Relaxed structures: In3Al2P3As2

Biaxial strain was applied to In3Al2P3As2 in the (001) plane. Positive strain is tensile. Indices refer to the conventional cell of the ordered crystal (Imm2). On the tetragonal axes of the simpler crystal in which P and As aren't told apart, (001) is of the type {001}. The atoms and the rest of the lattice relaxed, so that the only stress is the imposed one.

In3Al2P3As2 (Imm2), relaxed in optB86b-vdW (VASP):
{"group": "Imm2", "cell": {"a": 4.114, "b": 4.125, "c": 29.181}, "sites": [["Al", "2b", 0, 0.5, 0.0074], ["Al", "2b", 0, 0.5, 0.5955], ["As", "2a", 0, 0, 0.7461], ["As", "2a", 0, 0, 0.9606], ["In", "2b", 0, 0.5, 0.1908], ["In", "2b", 0, 0.5, 0.4048], ["In", "2b", 0, 0.5, 0.8013], ["P", "2a", 0, 0, 0.1386], ["P", "2a", 0, 0, 0.3532], ["P", "2a", 0, 0, 0.5516]]}

In3Al2P3As2 (Imm2), relaxed in WC (SIESTA):
{"group": "Imm2", "cell": {"a": 4.118, "b": 4.129, "c": 29.123}, "sites": [["Al", "2b", 0, 0.5, 0.0073], ["Al", "2b", 0, 0.5, 0.5956], ["As", "2a", 0, 0, 0.7462], ["As", "2a", 0, 0, 0.9603], ["In", "2b", 0, 0.5, 0.191], ["In", "2b", 0, 0.5, 0.4047], ["In", "2b", 0, 0.5, 0.8013], ["P", "2a", 0, 0, 0.139], ["P", "2a", 0, 0, 0.3531], ["P", "2a", 0, 0, 0.5516]]}

In3Al2P3As2 (Imm2), -2% biaxial strain in the (001) plane, relaxed in HSE06 (our DFT code):
{"group": "Imm2", "cell": {"a": 4.016, "b": 4.026, "c": 29.692}, "sites": [["Al", "2a", 0, 0, 0.0069], ["Al", "2a", 0, 0, 0.5957], ["As", "2b", 0, 0.5, 0.7464], ["As", "2b", 0, 0.5, 0.9599], ["In", "2a", 0, 0, 0.1915], ["In", "2a", 0, 0, 0.4045], ["In", "2a", 0, 0, 0.8013], ["P", "2b", 0, 0.5, 0.1394], ["P", "2b", 0, 0.5, 0.353], ["P", "2b", 0, 0.5, 0.5514]]}

In3Al2P3As2 (Imm2), -2% biaxial strain in the (001) plane, relaxed in PBEsol (our DFT code):
{"group": "Imm2", "cell": {"a": 4.01, "b": 4.02, "c": 29.565}, "sites": [["Al", "2b", 0, 0.5, 0.0069], ["Al", "2b", 0, 0.5, 0.5958], ["As", "2a", 0, 0, 0.7464], ["As", "2a", 0, 0, 0.9599], ["In", "2b", 0, 0.5, 0.1914], ["In", "2b", 0, 0.5, 0.4044], ["In", "2b", 0, 0.5, 0.8013], ["P", "2a", 0, 0, 0.1395], ["P", "2a", 0, 0, 0.353], ["P", "2a", 0, 0, 0.5515]]}

In3Al2P3As2 (Imm2), -2% biaxial strain in the (001) plane, relaxed in r2SCAN (our DFT code):
{"group": "Imm2", "cell": {"a": 4.018, "b": 4.028, "c": 29.7}, "sites": [["Al", "2a", 0, 0, 0.0068], ["Al", "2a", 0, 0, 0.5957], ["As", "2b", 0, 0.5, 0.7464], ["As", "2b", 0, 0.5, 0.9601], ["In", "2a", 0, 0, 0.1914], ["In", "2a", 0, 0, 0.4046], ["In", "2a", 0, 0, 0.8012], ["P", "2b", 0, 0.5, 0.1393], ["P", "2b", 0, 0.5, 0.353], ["P", "2b", 0, 0.5, 0.5514]]}

In3Al2P3As2 (Imm2), -2% biaxial strain in the (001) plane, relaxed in WC (SIESTA):
{"group": "Imm2", "cell": {"a": 4.036, "b": 4.046, "c": 29.755}, "sites": [["Al", "2b", 0, 0.5, 0.007], ["Al", "2b", 0, 0.5, 0.5957], ["As", "2a", 0, 0, 0.7464], ["As", "2a", 0, 0, 0.96], ["In", "2b", 0, 0.5, 0.1913], ["In", "2b", 0, 0.5, 0.4045], ["In", "2b", 0, 0.5, 0.8013], ["P", "2a", 0, 0, 0.1394], ["P", "2a", 0, 0, 0.353], ["P", "2a", 0, 0, 0.5515]]}

In3Al2P3As2 (Imm2), -1% biaxial strain in the (001) plane, relaxed in HSE06 (our DFT code):
{"group": "Imm2", "cell": {"a": 4.057, "b": 4.067, "c": 29.394}, "sites": [["Al", "2b", 0, 0.5, 0.007], ["Al", "2b", 0, 0.5, 0.5957], ["As", "2a", 0, 0, 0.7464], ["As", "2a", 0, 0, 0.96], ["In", "2b", 0, 0.5, 0.1913], ["In", "2b", 0, 0.5, 0.4046], ["In", "2b", 0, 0.5, 0.8013], ["P", "2a", 0, 0, 0.1393], ["P", "2a", 0, 0, 0.353], ["P", "2a", 0, 0, 0.5515]]}

In3Al2P3As2 (Imm2), -1% biaxial strain in the (001) plane, relaxed in PBEsol (our DFT code):
{"group": "Imm2", "cell": {"a": 4.051, "b": 4.061, "c": 29.252}, "sites": [["Al", "2b", 0, 0.5, 0.007], ["Al", "2b", 0, 0.5, 0.5957], ["As", "2a", 0, 0, 0.7464], ["As", "2a", 0, 0, 0.96], ["In", "2b", 0, 0.5, 0.1913], ["In", "2b", 0, 0.5, 0.4045], ["In", "2b", 0, 0.5, 0.8013], ["P", "2a", 0, 0, 0.1393], ["P", "2a", 0, 0, 0.353], ["P", "2a", 0, 0, 0.5515]]}

In3Al2P3As2 (Imm2), -1% biaxial strain in the (001) plane, relaxed in r2SCAN (our DFT code):
{"group": "Imm2", "cell": {"a": 4.059, "b": 4.069, "c": 29.4}, "sites": [["Al", "2a", 0, 0, 0.0069], ["Al", "2a", 0, 0, 0.5956], ["As", "2b", 0, 0.5, 0.7463], ["As", "2b", 0, 0.5, 0.9602], ["In", "2a", 0, 0, 0.1913], ["In", "2a", 0, 0, 0.4047], ["In", "2a", 0, 0, 0.8012], ["P", "2b", 0, 0.5, 0.1391], ["P", "2b", 0, 0.5, 0.3531], ["P", "2b", 0, 0.5, 0.5514]]}

In3Al2P3As2 (Imm2), -1% biaxial strain in the (001) plane, relaxed in WC (SIESTA):
{"group": "Imm2", "cell": {"a": 4.077, "b": 4.087, "c": 29.442}, "sites": [["Al", "2a", 0, 0, 0.0072], ["Al", "2a", 0, 0, 0.5957], ["As", "2b", 0, 0.5, 0.7463], ["As", "2b", 0, 0.5, 0.9601], ["In", "2a", 0, 0, 0.1912], ["In", "2a", 0, 0, 0.4046], ["In", "2a", 0, 0, 0.8013], ["P", "2b", 0, 0.5, 0.1392], ["P", "2b", 0, 0.5, 0.353], ["P", "2b", 0, 0.5, 0.5516]]}

In3Al2P3As2 (Imm2), +1% biaxial strain in the (001) plane, relaxed in HSE06 (our DFT code):
{"group": "Imm2", "cell": {"a": 4.139, "b": 4.149, "c": 28.783}, "sites": [["Al", "2b", 0, 0.5, 0.0073], ["Al", "2b", 0, 0.5, 0.5955], ["As", "2a", 0, 0, 0.7462], ["As", "2a", 0, 0, 0.9603], ["In", "2b", 0, 0.5, 0.1911], ["In", "2b", 0, 0.5, 0.4047], ["In", "2b", 0, 0.5, 0.8013], ["P", "2a", 0, 0, 0.139], ["P", "2a", 0, 0, 0.3531], ["P", "2a", 0, 0, 0.5516]]}

In3Al2P3As2 (Imm2), +1% biaxial strain in the (001) plane, relaxed in PBEsol (our DFT code):
{"group": "Imm2", "cell": {"a": 4.133, "b": 4.143, "c": 28.602}, "sites": [["Al", "2b", 0, 0.5, 0.0073], ["Al", "2b", 0, 0.5, 0.5955], ["As", "2a", 0, 0, 0.7462], ["As", "2a", 0, 0, 0.9604], ["In", "2b", 0, 0.5, 0.1909], ["In", "2b", 0, 0.5, 0.4047], ["In", "2b", 0, 0.5, 0.8013], ["P", "2a", 0, 0, 0.1389], ["P", "2a", 0, 0, 0.3531], ["P", "2a", 0, 0, 0.5516]]}

In3Al2P3As2 (Imm2), +1% biaxial strain in the (001) plane, relaxed in r2SCAN (our DFT code):
{"group": "Imm2", "cell": {"a": 4.141, "b": 4.151, "c": 28.782}, "sites": [["Al", "2b", 0, 0.5, 0.0072], ["Al", "2b", 0, 0.5, 0.5955], ["As", "2a", 0, 0, 0.7462], ["As", "2a", 0, 0, 0.9605], ["In", "2b", 0, 0.5, 0.191], ["In", "2b", 0, 0.5, 0.4048], ["In", "2b", 0, 0.5, 0.8012], ["P", "2a", 0, 0, 0.1388], ["P", "2a", 0, 0, 0.3531], ["P", "2a", 0, 0, 0.5515]]}

In3Al2P3As2 (Imm2), +1% biaxial strain in the (001) plane, relaxed in WC (SIESTA):
{"group": "Imm2", "cell": {"a": 4.159, "b": 4.17, "c": 28.796}, "sites": [["Al", "2a", 0, 0, 0.0075], ["Al", "2a", 0, 0, 0.5955], ["As", "2b", 0, 0.5, 0.7461], ["As", "2b", 0, 0.5, 0.9605], ["In", "2a", 0, 0, 0.1908], ["In", "2a", 0, 0, 0.4048], ["In", "2a", 0, 0, 0.8013], ["P", "2b", 0, 0.5, 0.1388], ["P", "2b", 0, 0.5, 0.3531], ["P", "2b", 0, 0.5, 0.5517]]}

In3Al2P3As2 (Imm2), +2% biaxial strain in the (001) plane, relaxed in HSE06 (our DFT code):
{"group": "Imm2", "cell": {"a": 4.18, "b": 4.19, "c": 28.468}, "sites": [["Al", "2b", 0, 0.5, 0.0074], ["Al", "2b", 0, 0.5, 0.5954], ["As", "2a", 0, 0, 0.7462], ["As", "2a", 0, 0, 0.9605], ["In", "2b", 0, 0.5, 0.1909], ["In", "2b", 0, 0.5, 0.4048], ["In", "2b", 0, 0.5, 0.8013], ["P", "2a", 0, 0, 0.1388], ["P", "2a", 0, 0, 0.3531], ["P", "2a", 0, 0, 0.5516]]}

In3Al2P3As2 (Imm2), +2% biaxial strain in the (001) plane, relaxed in PBEsol (our DFT code):
{"group": "Imm2", "cell": {"a": 4.174, "b": 4.184, "c": 28.266}, "sites": [["Al", "2b", 0, 0.5, 0.0075], ["Al", "2b", 0, 0.5, 0.5954], ["As", "2a", 0, 0, 0.7461], ["As", "2a", 0, 0, 0.9606], ["In", "2b", 0, 0.5, 0.1907], ["In", "2b", 0, 0.5, 0.4048], ["In", "2b", 0, 0.5, 0.8013], ["P", "2a", 0, 0, 0.1386], ["P", "2a", 0, 0, 0.3532], ["P", "2a", 0, 0, 0.5517]]}

In3Al2P3As2 (Imm2), +2% biaxial strain in the (001) plane, relaxed in r2SCAN (our DFT code):
{"group": "Imm2", "cell": {"a": 4.182, "b": 4.192, "c": 28.464}, "sites": [["Al", "2a", 0, 0, 0.0073], ["Al", "2a", 0, 0, 0.5954], ["As", "2b", 0, 0.5, 0.7461], ["As", "2b", 0, 0.5, 0.9607], ["In", "2a", 0, 0, 0.1909], ["In", "2a", 0, 0, 0.4049], ["In", "2a", 0, 0, 0.8012], ["P", "2b", 0, 0.5, 0.1386], ["P", "2b", 0, 0.5, 0.3532], ["P", "2b", 0, 0.5, 0.5516]]}

In3Al2P3As2 (Imm2), +2% biaxial strain in the (001) plane, relaxed in optB86b-vdW (VASP):
{"group": "Imm2", "cell": {"a": 4.196, "b": 4.208, "c": 28.526}, "sites": [["Al", "2b", 0, 0.5, 0.0078], ["Al", "2b", 0, 0.5, 0.5953], ["As", "2a", 0, 0, 0.746], ["As", "2a", 0, 0, 0.961], ["In", "2b", 0, 0.5, 0.1905], ["In", "2b", 0, 0.5, 0.405], ["In", "2b", 0, 0.5, 0.8013], ["P", "2a", 0, 0, 0.1382], ["P", "2a", 0, 0, 0.3533], ["P", "2a", 0, 0, 0.5517]]}

In3Al2P3As2 (Imm2), +2% biaxial strain in the (001) plane, relaxed in WC (SIESTA):
{"group": "Imm2", "cell": {"a": 4.2, "b": 4.211, "c": 28.46}, "sites": [["Al", "2b", 0, 0.5, 0.0077], ["Al", "2b", 0, 0.5, 0.5954], ["As", "2a", 0, 0, 0.746], ["As", "2a", 0, 0, 0.9607], ["In", "2b", 0, 0.5, 0.1906], ["In", "2b", 0, 0.5, 0.4049], ["In", "2b", 0, 0.5, 0.8013], ["P", "2a", 0, 0, 0.1385], ["P", "2a", 0, 0, 0.3532], ["P", "2a", 0, 0, 0.5517]]}

In3Al2P3As2 (Imm2), +2% biaxial strain in the (001) plane, other dimensions held, relaxed in HSE06 (our DFT code):
{"group": "Imm2", "cell": {"a": 4.18, "b": 4.19, "c": 29.091}, "sites": [["Al", "2b", 0, 0.5, 0.0072], ["Al", "2b", 0, 0.5, 0.5956], ["As", "2a", 0, 0, 0.7463], ["As", "2a", 0, 0, 0.9602], ["In", "2b", 0, 0.5, 0.1912], ["In", "2b", 0, 0.5, 0.4047], ["In", "2b", 0, 0.5, 0.8012], ["P", "2a", 0, 0, 0.1391], ["P", "2a", 0, 0, 0.353], ["P", "2a", 0, 0, 0.5515]]}

In3Al2P3As2 (Imm2), +2% biaxial strain in the (001) plane, other dimensions held, relaxed in PBEsol (our DFT code):
{"group": "Imm2", "cell": {"a": 4.174, "b": 4.184, "c": 28.931}, "sites": [["Al", "2a", 0, 0, 0.0072], ["Al", "2a", 0, 0, 0.5956], ["As", "2b", 0, 0.5, 0.7463], ["As", "2b", 0, 0.5, 0.9602], ["In", "2a", 0, 0, 0.1911], ["In", "2a", 0, 0, 0.4046], ["In", "2a", 0, 0, 0.8013], ["P", "2b", 0, 0.5, 0.139], ["P", "2b", 0, 0.5, 0.353], ["P", "2b", 0, 0.5, 0.5516]]}

In3Al2P3As2 (Imm2), +2% biaxial strain in the (001) plane, other dimensions held, relaxed in r2SCAN (our DFT code):
{"group": "Imm2", "cell": {"a": 4.182, "b": 4.192, "c": 29.094}, "sites": [["Al", "2a", 0, 0, 0.0071], ["Al", "2a", 0, 0, 0.5956], ["As", "2b", 0, 0.5, 0.7463], ["As", "2b", 0, 0.5, 0.9604], ["In", "2a", 0, 0, 0.1912], ["In", "2a", 0, 0, 0.4048], ["In", "2a", 0, 0, 0.8012], ["P", "2b", 0, 0.5, 0.139], ["P", "2b", 0, 0.5, 0.3531], ["P", "2b", 0, 0.5, 0.5515]]}

In3Al2P3As2 (Imm2), +2% biaxial strain in the (001) plane, other dimensions held, relaxed in WC (SIESTA):
{"group": "Imm2", "cell": {"a": 4.2, "b": 4.211, "c": 29.124}, "sites": [["Al", "2b", 0, 0.5, 0.0073], ["Al", "2b", 0, 0.5, 0.5956], ["As", "2a", 0, 0, 0.7462], ["As", "2a", 0, 0, 0.9603], ["In", "2b", 0, 0.5, 0.191], ["In", "2b", 0, 0.5, 0.4047], ["In", "2b", 0, 0.5, 0.8012], ["P", "2a", 0, 0, 0.139], ["P", "2a", 0, 0, 0.3531], ["P", "2a", 0, 0, 0.5516]]}
